Relaxed structures: SrCu4As2

In SrCu4As2, one Sr atom in 4 was replaced by K, Y or Lu. All runs used one cell of 28 atoms, in which the atoms and the lattice relaxed.

SrCu4As2 (R-3m), relaxed in PBEsol (VASP):
{"group": "R-3m", "cell": {"a": 4.132, "c": 23.344}, "sites": [["As", "6c", 0, 0, 0.248], ["Cu", "6c", 0, 0, 0.1442], ["Cu", "6c", 0, 0, 0.4411], ["Sr", "3a", 0, 0, 0]]}

K substituting for Sr in SrCu4As2 (R-3m), 1 in 4, relaxed in r2SCAN (VASP):
{"group": "R-3m", "cell": {"a": 8.308, "c": 23.937}, "sites": [["As", "6c", 0, 0, 0.2479], ["As", "18h", 0.0002, 0.5001, 0.7549], ["Cu", "6c", 0, 0, 0.1451], ["Cu", "6c", 0, 0, 0.4404], ["Cu", "18h", 0.0015, 0.5008, 0.4421], ["Cu", "18h", 0.0038, 0.5019, 0.1431], ["K", "3a", 0, 0, 0], ["Sr", "9e", 0, 0.5, 0]]}

K substituting for Sr in SrCu4As2 (R-3m), 1 in 4, relaxed in PBEsol (VASP):
{"group": "R-3m", "cell": {"a": 8.247, "c": 23.696}, "sites": [["As", "6c", 0, 0, 0.2484], ["As", "18h", 0.0005, 0.5003, 0.7544], ["Cu", "6c", 0, 0, 0.1449], ["Cu", "6c", 0, 0, 0.4407], ["Cu", "18h", 0.0016, 0.5008, 0.4423], ["Cu", "18h", 0.0032, 0.5016, 0.1431], ["K", "3a", 0, 0, 0], ["Sr", "9e", 0, 0.5, 0]]}

Y substituting for Sr in SrCu4As2 (R-3m), 1 in 4, relaxed in r2SCAN (VASP):
{"group": "R-3m", "cell": {"a": 8.288, "c": 23.232}, "sites": [["As", "6c", 0, 0, 0.2463], ["As", "18h", 0.0043, 0.5022, 0.748], ["Cu", "6c", 0, 0, 0.1419], ["Cu", "6c", 0, 0, 0.4425], ["Cu", "18h", 0.0015, 0.5007, 0.5599], ["Cu", "18h", 0.0047, 0.5023, 0.8523], ["Sr", "9e", 0, 0.5, 0], ["Y", "3a", 0, 0, 0]]}

Y substituting for Sr in SrCu4As2 (R-3m), 1 in 4, relaxed in PBEsol (VASP):
{"group": "R-3m", "cell": {"a": 8.232, "c": 22.941}, "sites": [["As", "6c", 0, 0, 0.2469], ["As", "18h", 0.0037, 0.5019, 0.7478], ["Cu", "6c", 0, 0, 0.1414], ["Cu", "6c", 0, 0, 0.4418], ["Cu", "18h", 0.0015, 0.5008, 0.5603], ["Cu", "18h", 0.0041, 0.502, 0.8533], ["Sr", "9e", 0, 0.5, 0], ["Y", "3a", 0, 0, 0]]}

Lu substituting for Sr in SrCu4As2 (R-3m), 1 in 4, relaxed in r2SCAN (VASP):
{"group": "R-3m", "cell": {"a": 8.281, "c": 23.137}, "sites": [["As", "6c", 0, 0, 0.2461], ["As", "18h", 0.0066, 0.5033, 0.747], ["Cu", "6c", 0, 0, 0.1412], ["Cu", "6c", 0, 0, 0.443], ["Cu", "18h", 0.001, 0.5005, 0.5599], ["Cu", "18h", 0.0051, 0.5026, 0.8517], ["Lu", "3a", 0, 0, 0], ["Sr", "9e", 0, 0.5, 0]]}

Lu substituting for Sr in SrCu4As2 (R-3m), 1 in 4, relaxed in PBEsol (VASP):
{"group": "R-3m", "cell": {"a": 8.227, "c": 22.841}, "sites": [["As", "6c", 0, 0, 0.2468], ["As", "18h", 0.0056, 0.5028, 0.7468], ["Cu", "6c", 0, 0, 0.1406], ["Cu", "6c", 0, 0, 0.4421], ["Cu", "18h", 0.0012, 0.5006, 0.5605], ["Cu", "18h", 0.0047, 0.5023, 0.8528], ["Lu", "3a", 0, 0, 0], ["Sr", "9e", 0, 0.5, 0]]}
